Relaxed structures: Hf4Ru7Ge6

In Hf4Ru7Ge6, one Hf atom in 8 was replaced by Y or Nb. All runs used one cell of 34 atoms, in which the atoms and the lattice relaxed.

Hf4Ru7Ge6 (Im-3m), relaxed in r2SCAN:
{"group": "Im-3m", "cell": {"a": 8.105}, "sites": [["Ge", "12e", 0, 0, 0.3083], ["Hf", "8c", 0.25, 0.25, 0.25], ["Ru", "2a", 0, 0, 0], ["Ru", "12d", 0, 0.25, 0.5]]}

Hf4Ru7Ge6 (Im-3m), relaxed in PBEsol:
{"group": "Im-3m", "cell": {"a": 8.063}, "sites": [["Ge", "12e", 0, 0, 0.3076], ["Hf", "8c", 0.25, 0.25, 0.25], ["Ru", "2a", 0, 0, 0], ["Ru", "12d", 0, 0.25, 0.5]]}

Hf4Ru7Ge6 (Im-3m), relaxed in HSE06:
{"group": "Im-3m", "cell": {"a": 8.086}, "sites": [["Ge", "12e", 0, 0, 0.3084], ["Hf", "8c", 0.25, 0.25, 0.25], ["Ru", "2a", 0, 0, 0], ["Ru", "12d", 0, 0.25, 0.5]]}

Y substituting for Hf in Hf4Ru7Ge6 (Im-3m), 1 in 8, relaxed in r2SCAN:
{"group": "R-3m", "cell": {"a": 11.513, "c": 14.049}, "sites": [["Ge", "18h", 0.1022, 0.2044, 0.6475], ["Ge", "18h", 0.1044, 0.2088, 0.1474], ["Hf", "3b", 0, 0, 0.5], ["Hf", "9d", 0, 0.5, 0.5], ["Hf", "9e", 0, 0.5, 0], ["Ru", "6c", 0, 0, 0.2494], ["Ru", "18f", 0, 0.2552, 0], ["Ru", "18g", 0, 0.249, 0.5], ["Y", "3a", 0, 0, 0]]}

Y substituting for Hf in Hf4Ru7Ge6 (Im-3m), 1 in 8, relaxed in PBEsol:
{"group": "R-3m", "cell": {"a": 11.452, "c": 13.969}, "sites": [["Ge", "18h", 0.102, 0.2041, 0.6478], ["Ge", "18h", 0.104, 0.2081, 0.1476], ["Hf", "3b", 0, 0, 0.5], ["Hf", "9d", 0, 0.5, 0.5], ["Hf", "9e", 0, 0.5, 0], ["Ru", "6c", 0, 0, 0.2493], ["Ru", "18f", 0, 0.2551, 0], ["Ru", "18g", 0, 0.2493, 0.5], ["Y", "3a", 0, 0, 0]]}

Y substituting for Hf in Hf4Ru7Ge6 (Im-3m), 1 in 8, relaxed in HSE06:
{"group": "R-3m", "cell": {"a": 11.48, "c": 14.023}, "sites": [["Ge", "18h", 0.1023, 0.2046, 0.6473], ["Ge", "18h", 0.1043, 0.2086, 0.1471], ["Hf", "3b", 0, 0, 0.5], ["Hf", "9d", 0, 0.5, 0.5], ["Hf", "9e", 0, 0.5, 0], ["Ru", "6c", 0, 0, 0.2496], ["Ru", "18f", 0, 0.2546, 0], ["Ru", "18g", 0, 0.2489, 0.5], ["Y", "3a", 0, 0, 0]]}

Nb substituting for Hf in Hf4Ru7Ge6 (Im-3m), 1 in 8, relaxed in r2SCAN:
{"group": "R-3m", "cell": {"a": 11.441, "c": 14.026}, "sites": [["Ge", "18h", 0.1023, 0.2045, 0.6468], ["Ge", "18h", 0.1031, 0.2062, 0.1473], ["Hf", "3a", 0, 0, 0], ["Hf", "9d", 0, 0.5, 0.5], ["Hf", "9e", 0, 0.5, 0], ["Nb", "3b", 0, 0, 0.5], ["Ru", "6c", 0, 0, 0.2511], ["Ru", "18f", 0, 0.2501, 0], ["Ru", "18g", 0, 0.2472, 0.5]]}

Nb substituting for Hf in Hf4Ru7Ge6 (Im-3m), 1 in 8, relaxed in PBEsol:
{"group": "R-3m", "cell": {"a": 11.382, "c": 13.954}, "sites": [["Ge", "18h", 0.1019, 0.2039, 0.6469], ["Ge", "18h", 0.1028, 0.2056, 0.1475], ["Hf", "3a", 0, 0, 0], ["Hf", "9d", 0, 0.5, 0.5], ["Hf", "9e", 0, 0.5, 0], ["Nb", "3b", 0, 0, 0.5], ["Ru", "6c", 0, 0, 0.2509], ["Ru", "18f", 0, 0.2501, 0], ["Ru", "18g", 0, 0.2473, 0.5]]}

Nb substituting for Hf in Hf4Ru7Ge6 (Im-3m), 1 in 8, relaxed in HSE06:
{"group": "R-3m", "cell": {"a": 11.409, "c": 13.993}, "sites": [["Ge", "18h", 0.1022, 0.2044, 0.6467], ["Ge", "18h", 0.1032, 0.2063, 0.1472], ["Hf", "3a", 0, 0, 0], ["Hf", "9d", 0, 0.5, 0.5], ["Hf", "9e", 0, 0.5, 0], ["Nb", "3b", 0, 0, 0.5], ["Ru", "6c", 0, 0, 0.2511], ["Ru", "18f", 0, 0.2501, 0], ["Ru", "18g", 0, 0.2469, 0.5]]}
